Relaxed structures: GeS2

Biaxial strain was applied to GeS2 in the (110) plane. Positive strain is tensile. The atoms and the rest of the lattice relaxed, so that the only stress is the imposed one.

GeS2 (I-42d), relaxed in PBE+D3(BJ) (VASP):
{"group": "I-42d", "cell": {"a": 5.45, "c": 9.335}, "sites": [["Ge", "4a", 0, 0, 0], ["S", "8d", 0.2486, 0.25, 0.125]]}

GeS2 (I-42d), relaxed in LDA (CP2K):
{"group": "I-42d", "cell": {"a": 5.329, "c": 9.171}, "sites": [["Ge", "4a", 0, 0, 0], ["S", "8d", 0.2495, 0.75, 0.625]]}

GeS2 (I-42d), -0.5% biaxial strain in the (110) plane, relaxed in PBEsol (GPAW):
{"group": "Fdd2", "cell": {"a": 7.837, "b": 7.919, "c": 8.992}, "sites": [["Ge", "8a", 0, 0, 0.2504], ["S", "16b", 0.004, 0.2445, 0.3748]]}

GeS2 (I-42d), -0.5% biaxial strain in the (110) plane, relaxed in PBE+D3(BJ) (VASP):
{"group": "Fdd2", "cell": {"a": 7.669, "b": 7.746, "c": 9.288}, "sites": [["Ge", "8a", 0, 0, 0.2504], ["S", "16b", 0.0003, 0.2512, 0.8748]]}

GeS2 (I-42d), -0.5% biaxial strain in the (110) plane, relaxed in LDA (CP2K):
{"group": "Fdd2", "cell": {"a": 7.498, "b": 7.577, "c": 9.124}, "sites": [["Ge", "8a", 0, 0, 0.2504], ["S", "16b", 0.0013, 0.2503, 0.8748]]}

GeS2 (I-42d), -1% biaxial strain in the (110) plane, relaxed in PBEsol (GPAW):
{"group": "Fdd2", "cell": {"a": 7.797, "b": 7.961, "c": 8.947}, "sites": [["Ge", "8a", 0, 0, 0.2509], ["S", "16b", 0.003, 0.2439, 0.3746]]}

GeS2 (I-42d), -1% biaxial strain in the (110) plane, relaxed in PBE+D3(BJ) (VASP):
{"group": "Fdd2", "cell": {"a": 7.63, "b": 7.787, "c": 9.242}, "sites": [["Ge", "8a", 0, 0, 0.2492], ["S", "16b", 0.0013, 0.2483, 0.1254]]}

GeS2 (I-42d), -1% biaxial strain in the (110) plane, relaxed in LDA (CP2K):
{"group": "Fdd2", "cell": {"a": 7.46, "b": 7.62, "c": 9.078}, "sites": [["Ge", "8a", 0, 0, 0.2492], ["S", "16b", 0.0023, 0.2491, 0.1254]]}

GeS2 (I-42d), -1.5% biaxial strain in the (110) plane, relaxed in PBEsol (GPAW):
{"group": "Fdd2", "cell": {"a": 7.758, "b": 8.005, "c": 8.902}, "sites": [["Ge", "8a", 0, 0, 0.2486], ["S", "16b", 0.002, 0.2566, 0.6257]]}

GeS2 (I-42d), -1.5% biaxial strain in the (110) plane, relaxed in PBE+D3(BJ) (VASP):
{"group": "Fdd2", "cell": {"a": 7.592, "b": 7.828, "c": 9.195}, "sites": [["Ge", "8a", 0, 0, 0.2513], ["S", "16b", 0.0023, 0.2522, 0.8744]]}

GeS2 (I-42d), -1.5% biaxial strain in the (110) plane, relaxed in LDA (CP2K):
{"group": "Fdd2", "cell": {"a": 7.423, "b": 7.662, "c": 9.032}, "sites": [["Ge", "8a", 0, 0, 0.2488], ["S", "16b", 0.0033, 0.2485, 0.1256]]}

GeS2 (I-42d), -1.5% biaxial strain in the (110) plane, other dimensions held, relaxed in PBEsol (GPAW):
{"group": "Fdd2", "cell": {"a": 7.758, "b": 7.876, "c": 8.902}, "sites": [["Ge", "8a", 0, 0, 0.2493], ["S", "16b", 0.0015, 0.2537, 0.6253]]}

GeS2 (I-42d), -1.5% biaxial strain in the (110) plane, other dimensions held, relaxed in PBE+D3(BJ) (VASP):
{"group": "Fdd2", "cell": {"a": 7.592, "b": 7.707, "c": 9.195}, "sites": [["Ge", "8a", 0, 0, 0.2507], ["S", "16b", 0.0027, 0.2494, 0.8747]]}

GeS2 (I-42d), -1.5% biaxial strain in the (110) plane, other dimensions held, relaxed in LDA (CP2K):
{"group": "Fdd2", "cell": {"a": 7.423, "b": 7.536, "c": 9.032}, "sites": [["Ge", "8a", 0, 0, 0.2494], ["S", "16b", 0.0037, 0.2514, 0.1253]]}
